Relaxed structures: Ni5Al3

In Ni5Al3, the spins of the Ni atoms were started parallel, alternating in sign from one plane of Ni to the next, or absent. The atoms, the lattice and the sizes of the moments relaxed in each state.

Ni5Al3 (P3m1), spins ferromagnetic, relaxed in PBEsol (our DFT code):
{"group": "P3m1", "cell": {"a": 2.64, "c": 15.788}, "sites": [["Al", "1a", 0, 0, 0.2621], ["Al", "1a", 0, 0, 0.5061], ["Al", "1b", "1/3", "2/3", 0.1108], ["Ni", "1a", 0, 0, 0.7497], ["Ni", "1a", 0, 0, 0.9923], ["Ni", "1b", "1/3", "2/3", 0.6272], ["Ni", "1c", "2/3", "1/3", 0.3831], ["Ni", "1c", "2/3", "1/3", 0.8687]]}

Ni5Al3 (P3m1), spins ferromagnetic, relaxed in optPBE-vdW (VASP):
{"group": "P3m1", "cell": {"a": 2.689, "c": 15.966}, "sites": [["Al", "1a", 0, 0, 0.262], ["Al", "1a", 0, 0, 0.5052], ["Al", "1b", "1/3", "2/3", 0.1118], ["Ni", "1a", 0, 0, 0.7495], ["Ni", "1a", 0, 0, 0.9939], ["Ni", "1b", "1/3", "2/3", 0.6258], ["Ni", "1c", "2/3", "1/3", 0.3827], ["Ni", "1c", "2/3", "1/3", 0.8691]]}

Ni5Al3 (P3m1), no spin, relaxed in PBEsol (our DFT code):
{"group": "P3m1", "cell": {"a": 2.638, "c": 15.781}, "sites": [["Al", "1a", 0, 0, 0.262], ["Al", "1a", 0, 0, 0.5062], ["Al", "1b", "1/3", "2/3", 0.1105], ["Ni", "1a", 0, 0, 0.7496], ["Ni", "1a", 0, 0, 0.9921], ["Ni", "1b", "1/3", "2/3", 0.6273], ["Ni", "1c", "2/3", "1/3", 0.3832], ["Ni", "1c", "2/3", "1/3", 0.8691]]}

Ni5Al3 (P3m1), no spin, relaxed in optPBE-vdW (VASP):
{"group": "P3m1", "cell": {"a": 2.686, "c": 15.966}, "sites": [["Al", "1a", 0, 0, 0.2619], ["Al", "1a", 0, 0, 0.5054], ["Al", "1b", "1/3", "2/3", 0.1115], ["Ni", "1a", 0, 0, 0.7493], ["Ni", "1a", 0, 0, 0.9937], ["Ni", "1b", "1/3", "2/3", 0.6258], ["Ni", "1c", "2/3", "1/3", 0.3828], ["Ni", "1c", "2/3", "1/3", 0.8696]]}
